Crystal record: CuAlBi (P63mc)

This crystal was built from AuInBi (P63mc) by replacing Au by Cu, then replacing In by Al.

r2SCAN: meta-GGA DFT (our DFT code), gave the structure
HSE06: hybrid DFT (our DFT code), relaxed for itself
PBEsol: plane-wave DFT (our DFT code), relaxed for itself
PET-OMAD-S: machine-learned potential, relaxed for itself

Computing times, on virtual CPUs of a shared AMD EPYC server
Method | k-points | One run
r2SCAN (our DFT code) | 11×11×5 | 48 s on 1 CPU
PBEsol (our DFT code) | 11×11×5 | 33 s on 1 CPU
MS2 (VASP) | 11×11×5 | not given
HSE06 (our DFT code) | 9×9×4 | 39 s on 6 CPUs
PET-OMAD-S | n/a | under 1 s on 1 CPU
One run is the wall time to compute the 6-atom cell from scratch, at fixed geometry with those k-points, plus any analysis of its bands, orbitals and charges, which differs between methods.

HSE06 tends to make a metal's bands too wide and its moments too large, so a GGA is often nearer to measurement. The density of states is a broadened average over interpolated bands, and can be 20% or more from the value at the Fermi level itself.

The crystal is hexagonal (P63mc). Its primitive cell in POSCAR format:
CuAlBi
1.0
4.2513 0 0
-2.1256 3.6817 0
0 0 8.2603
Al Cu Bi
2 2 2
Direct
0 0 0.0892
0 0 0.5892
0.3333 0.6667 0.026
0.6667 0.3333 0.526
0.3333 0.6667 0.3599
0.6667 0.3333 0.8599

At 0 K, r2SCAN finds no imaginary vibration at the zone centre. In r2SCAN it is unstable against its elements.

Property | r2SCAN | HSE06 | PBEsol | PET-OMAD-S
Formation energy (eV/atom) | 0.180 | 0.131 | 0.140 | 0.127
Volume per atom (Å³) | 21.55 | 21.57 | 21.00 | 21.14
Bulk modulus (GPa) | n/a | 60 | 67 | 59
Density of states at E_F (states/eV per atom) | 0.37 | 0.31 | 0.41 | n/a
Shear modulus (GPa) | n/a | n/a | 19 | 18
Debye temperature from elasticity (K) | n/a | n/a | 187 | 181
Highest phonon at Γ (cm⁻¹) | 250 | 230 | 249 | 245

It has no band gap in r2SCAN. It has none in HSE06 either.